Relaxed structures: BaMnGa2Ge

In BaMnGa2Ge, one Ge atom in 6 was replaced by As, In or Pb. All runs used one cell of 30 atoms, in which the atoms and the lattice relaxed.

BaMnGa2Ge (P2/m), relaxed in r2SCAN:
{"group": "P2/m", "cell": {"a": 4.636, "b": 4.739, "c": 4.737, "beta": 90.01}, "sites": [["Ba", "1a", 0, 0, 0], ["Ga", "1e", 0.5, 0.5, 0], ["Ga", "1g", 0.5, 0, 0.5], ["Ge", "1f", 0, 0.5, 0.5], ["Mn", "1h", 0.5, 0.5, 0.5]]}

BaMnGa2Ge (P2/m), relaxed in PBEsol:
{"group": "P2/m", "cell": {"a": 4.594, "b": 4.697, "c": 4.696, "beta": 90.01}, "sites": [["Ba", "1a", 0, 0, 0], ["Ga", "1e", 0.5, 0.5, 0], ["Ga", "1g", 0.5, 0, 0.5], ["Ge", "1f", 0, 0.5, 0.5], ["Mn", "1h", 0.5, 0.5, 0.5]]}

BaMnGa2Ge (P2/m), relaxed in HSE06:
{"group": "P2/m", "cell": {"a": 4.597, "b": 4.715, "c": 4.713, "beta": 90.01}, "sites": [["Ba", "1a", 0, 0, 0], ["Ga", "1e", 0.5, 0.5, 0], ["Ga", "1g", 0.5, 0, 0.5], ["Ge", "1f", 0, 0.5, 0.5], ["Mn", "1h", 0.5, 0.5, 0.5]]}

As substituting for Ge in BaMnGa2Ge (P2/m), 1 in 6, relaxed in r2SCAN:
{"group": "C2/m", "cell": {"a": 13.27, "b": 9.47, "c": 10.425, "beta": 107.46}, "sites": [["As", "2d", 0, 0.5, 0.5], ["Ba", "4g", 0, 0.2478, 0], ["Ba", "8j", 0.1625, 0.2559, 0.6638], ["Ga", "4e", 0.25, 0.25, 0], ["Ga", "4i", 0.0817, 0.5, 0.8391], ["Ga", "4i", 0.084, 0, 0.8317], ["Ga", "4i", 0.2466, 0, 0.505], ["Ga", "8j", 0.0866, 0.2491, 0.3293], ["Ge", "2c", 0, 0, 0.5], ["Ge", "4i", 0.1674, 0, 0.1673], ["Ge", "4i", 0.168, 0.5, 0.1672], ["Mn", "4i", 0.0834, 0, 0.3334], ["Mn", "4i", 0.0843, 0.5, 0.3324], ["Mn", "4i", 0.2495, 0, 0.9994]]}

As substituting for Ge in BaMnGa2Ge (P2/m), 1 in 6, relaxed in PBEsol:
{"group": "C2/m", "cell": {"a": 13.137, "b": 9.39, "c": 10.312, "beta": 107.3}, "sites": [["As", "2d", 0, 0.5, 0.5], ["Ba", "4g", 0, 0.2476, 0], ["Ba", "8j", 0.1634, 0.2545, 0.6647], ["Ga", "4e", 0.25, 0.25, 0], ["Ga", "4i", 0.0817, 0.5, 0.8388], ["Ga", "4i", 0.0842, 0, 0.8317], ["Ga", "4i", 0.247, 0, 0.5041], ["Ga", "8j", 0.0863, 0.2491, 0.3299], ["Ge", "2c", 0, 0, 0.5], ["Ge", "4i", 0.1669, 0.5, 0.1685], ["Ge", "4i", 0.1679, 0, 0.1665], ["Mn", "4i", 0.0824, 0.5, 0.3356], ["Mn", "4i", 0.0836, 0, 0.3329], ["Mn", "4i", 0.2496, 0.5, 0.0014]]}

As substituting for Ge in BaMnGa2Ge (P2/m), 1 in 6, relaxed in HSE06:
{"group": "C2/m", "cell": {"a": 13.166, "b": 9.425, "c": 10.319, "beta": 107.11}, "sites": [["As", "2d", 0, 0.5, 0.5], ["Ba", "4g", 0, 0.2479, 0], ["Ba", "8j", 0.1635, 0.2544, 0.6648], ["Ga", "4e", 0.25, 0.25, 0], ["Ga", "4i", 0.082, 0.5, 0.8387], ["Ga", "4i", 0.0842, 0, 0.8319], ["Ga", "4i", 0.2469, 0, 0.5037], ["Ga", "8j", 0.0861, 0.2488, 0.3301], ["Ge", "2c", 0, 0, 0.5], ["Ge", "4i", 0.167, 0.5, 0.1686], ["Ge", "4i", 0.1676, 0, 0.1662], ["Mn", "4i", 0.0823, 0.5, 0.3362], ["Mn", "4i", 0.0836, 0, 0.3328], ["Mn", "4i", 0.2496, 0.5, 0.0014]]}

In substituting for Ge in BaMnGa2Ge (P2/m), 1 in 6, relaxed in r2SCAN:
{"group": "C2/m", "cell": {"a": 13.36, "b": 9.487, "c": 10.529, "beta": 108.01}, "sites": [["Ba", "4g", 0, 0.2506, 0], ["Ba", "8j", 0.1699, 0.244, 0.6696], ["Ga", "4e", 0.25, 0.25, 0], ["Ga", "4i", 0.0815, 0, 0.8352], ["Ga", "4i", 0.0838, 0.5, 0.8305], ["Ga", "4i", 0.248, 0.5, 0.5004], ["Ga", "8j", 0.082, 0.2512, 0.3342], ["Ge", "2c", 0, 0, 0.5], ["Ge", "4i", 0.1653, 0, 0.1715], ["Ge", "4i", 0.1693, 0.5, 0.1563], ["In", "2d", 0, 0.5, 0.5], ["Mn", "4i", 0.0826, 0, 0.3353], ["Mn", "4i", 0.0903, 0.5, 0.3176], ["Mn", "4i", 0.2462, 0, 0.0061]]}

In substituting for Ge in BaMnGa2Ge (P2/m), 1 in 6, relaxed in PBEsol:
{"group": "C2/m", "cell": {"a": 13.24, "b": 9.403, "c": 10.437, "beta": 108.0}, "sites": [["Ba", "4g", 0, 0.2506, 0], ["Ba", "8j", 0.1699, 0.2441, 0.6696], ["Ga", "4e", 0.25, 0.25, 0], ["Ga", "4i", 0.0815, 0, 0.8354], ["Ga", "4i", 0.0839, 0.5, 0.8306], ["Ga", "4i", 0.2483, 0.5, 0.5004], ["Ga", "8j", 0.0821, 0.2511, 0.3341], ["Ge", "2c", 0, 0, 0.5], ["Ge", "4i", 0.1651, 0, 0.1717], ["Ge", "4i", 0.1694, 0.5, 0.156], ["In", "2d", 0, 0.5, 0.5], ["Mn", "4i", 0.0825, 0, 0.3355], ["Mn", "4i", 0.0903, 0.5, 0.318], ["Mn", "4i", 0.246, 0, 0.0063]]}

In substituting for Ge in BaMnGa2Ge (P2/m), 1 in 6, relaxed in HSE06:
{"group": "C2/m", "cell": {"a": 13.276, "b": 9.442, "c": 10.459, "beta": 107.89}, "sites": [["Ba", "4g", 0, 0.2505, 0], ["Ba", "8j", 0.1696, 0.2442, 0.6695], ["Ga", "4e", 0.25, 0.25, 0], ["Ga", "4i", 0.0816, 0, 0.8353], ["Ga", "4i", 0.0835, 0.5, 0.831], ["Ga", "4i", 0.2484, 0.5, 0.5002], ["Ga", "8j", 0.0824, 0.2511, 0.3338], ["Ge", "2c", 0, 0, 0.5], ["Ge", "4i", 0.1654, 0, 0.1714], ["Ge", "4i", 0.1692, 0.5, 0.1566], ["In", "2d", 0, 0.5, 0.5], ["Mn", "4i", 0.0825, 0, 0.3351], ["Mn", "4i", 0.0903, 0.5, 0.318], ["Mn", "4i", 0.2464, 0, 0.0059]]}

Pb substituting for Ge in BaMnGa2Ge (P2/m), 1 in 6, spin-polarized, relaxed in r2SCAN (doubtful):
{"group": "C2/m", "cell": {"a": 13.67, "b": 9.651, "c": 10.841, "beta": 108.64}, "sites": [["Ba", "4g", 0, 0.2523, 0], ["Ba", "8j", 0.1712, 0.2434, 0.6704], ["Ga", "4e", 0.25, 0.25, 0], ["Ga", "4i", 0.081, 0, 0.8402], ["Ga", "4i", 0.0849, 0.5, 0.831], ["Ga", "4i", 0.2492, 0, 0.497], ["Ga", "8j", 0.0814, 0.2494, 0.3337], ["Ge", "2c", 0, 0, 0.5], ["Ge", "4i", 0.1601, 0, 0.172], ["Ge", "4i", 0.1716, 0.5, 0.1485], ["Mn", "4i", 0.0802, 0, 0.3361], ["Mn", "4i", 0.0942, 0.5, 0.3128], ["Mn", "4i", 0.2452, 0, 0.0111], ["Pb", "2d", 0, 0.5, 0.5]]}

Pb substituting for Ge in BaMnGa2Ge (P2/m), 1 in 6, spin-polarized, relaxed in PBEsol:
{"group": "C2/m", "cell": {"a": 13.265, "b": 9.416, "c": 10.478, "beta": 108.09}, "sites": [["Ba", "4g", 0, 0.2496, 0], ["Ba", "8j", 0.1694, 0.2441, 0.6697], ["Ga", "4e", 0.25, 0.25, 0], ["Ga", "4i", 0.0811, 0, 0.8354], ["Ga", "4i", 0.0841, 0.5, 0.834], ["Ga", "4i", 0.25, 0, 0.5006], ["Ga", "8j", 0.083, 0.2497, 0.332], ["Ge", "2c", 0, 0, 0.5], ["Ge", "4i", 0.1657, 0, 0.1734], ["Ge", "4i", 0.1701, 0.5, 0.1539], ["Mn", "4i", 0.0821, 0, 0.3358], ["Mn", "4i", 0.0913, 0.5, 0.3155], ["Mn", "4i", 0.2447, 0, 0.0068], ["Pb", "2d", 0, 0.5, 0.5]]}
